Trigonal Zn4Al from first principles

The starting structure is a calculated one from the Alexandria database (agm003297370).

r2SCAN: meta-GGA DFT (our DFT code), gave the structure
PBEsol: plane-wave DFT (our DFT code), relaxed for itself
MACE-MPA-0: machine-learned potential, relaxed for itself

Computing times, on virtual CPUs of a shared AMD EPYC server
Method | k-points | One run
r2SCAN (our DFT code) | 14×14×14 | 76 s on 1 CPU
r2SCAN (VASP) | 14×14×14 | not given
PBEsol (our DFT code) | 14×14×14 | 39 s on 1 CPU
r2SCAN (our DFT code, second run) | 14×14×14 | 95 s on 2 CPUs
HSE06 (our DFT code) | 13×13×13 | 75 s on 16 CPUs
HSEsol (our DFT code) | 13×13×13 | 80 s on 16 CPUs
MACE-MPA-0 | n/a | under 1 s on 1 CPU
One run is the wall time to compute the 5-atom cell from scratch, at fixed geometry with those k-points, plus any analysis of its bands, orbitals and charges, which differs between methods.

The density of states is a broadened average over interpolated bands, and can be 20% or more from the value at the Fermi level itself.

The crystal is trigonal (R-3m). Its primitive cell in fractional coordinates:
a, b, c = 2.784, 2.784, 11.071 Å; α, β, γ = 90°, 97.22°, 120°
Al 0 0 0
Zn 0.3994 0.1997 0.599
Zn 0.6006 0.8003 0.401
Zn 0.8022 0.4011 0.2033
Zn 0.1978 0.5989 0.7967

Property | Method and value
Formation energy (eV/atom) | r2SCAN gives 0.032, PBEsol gives 0.023, MACE-MPA-0 gives 0.025
Volume per atom (Å³) | r2SCAN gives 14.70, PBEsol gives 14.60, MACE-MPA-0 gives 15.49
Density of states at E_F (states/eV per atom) | r2SCAN gives 0.27, PBEsol gives 0.29
Highest phonon at Γ (cm⁻¹) | PBEsol gives 266, MACE-MPA-0 gives 224

It has no band gap in r2SCAN, and the states at the Fermi level are mainly Zn p and Zn s. It has none in HSE06 or HSEsol either.

At 0 K, PBEsol finds almost no stiffness against one strain. In r2SCAN it is unstable against its elements.